Crystal record: BiSbO3 (Pna21)

This crystal was derived from Bi2O3 (Pccn) by replacing 50% of the Bi by Sb in an ordered pattern.

Method
r2SCAN: meta-GGA DFT (our DFT code), gave the structure
HSE06: hybrid DFT (our DFT code), at the r2SCAN geometry
PBEsol: plane-wave DFT (our DFT code), relaxed for itself
MACE-MPA-0: machine-learned potential, relaxed for itself

Computing times, on virtual CPUs of a shared AMD EPYC server
Method | k-points | One run
r2SCAN (our DFT code) | 5×2×4 | 1.9 min on 1 CPU
PBEsol (our DFT code) | 5×2×4 | 61 s on 1 CPU
r2SCAN+D3(BJ) (our DFT code) | 5×2×4 | 72 s on 1 CPU
TASK (VASP) | 5×2×4 | not given
HSE06 (our DFT code) | 3×1×2 | 62 s on 1 CPU
DD-r2SCANH (our DFT code) | 3×1×2 | 95 s on 1 CPU
MACE-MPA-0 | n/a | under 1 s on 1 CPU
One run is the wall time to compute the 20-atom cell from scratch, at fixed geometry with those k-points, plus any analysis of its bands, orbitals and charges, which differs between methods. One run of DD-r2SCANH (our DFT code) leaves out the run for its permittivity.

Spin-orbit coupling is left out of the properties listed below, though the crystal holds Bi and Sb.

Structure
The crystal is orthorhombic, Pna21 (No. 33), with a = 5.542 Å, b = 12.656 Å, c = 5.058 Å. Its sites are O 4a (0.239, 0.2401, 0.227), 4a (0.398, 0.0583, 0.375), 4a (0.404, 0.4435, 0.164); Sb 4a (0.078, 0.1280, 0.450); Bi 4a (0.066, 0.3745, 0.035). Bi has 5 O at 2.13 to 2.52 Å; Sb has 3 O at 1.96 to 2.02 Å.

Properties
Property | Method and value
Band gap (eV) | r2SCAN gives 2.86, HSE06 gives 3.42, PBEsol gives 2.21
Formation energy (eV/atom) | r2SCAN gives −1.355, PBEsol gives −1.293, MACE-MPA-0 gives −1.449
Volume per atom (Å³) | r2SCAN gives 17.74, PBEsol gives 17.13, MACE-MPA-0 gives 19.69
Mean static permittivity | PBEsol gives 30.7
Bulk modulus (GPa) | PBEsol gives 27, MACE-MPA-0 gives 19
Harmonic-mean electron mass (m_e) | r2SCAN gives 0.542, PBEsol gives 0.502

In r2SCAN the gap is direct; the valence edge is mainly O p; the conduction edge is mainly Bi p and Sb p.

Stability
At 0 K, r2SCAN finds no imaginary vibration at the zone centre. Its r2SCAN energy of mixing from Bi2O3 and Sb2O3 in the Pccn structure is −15 meV/atom.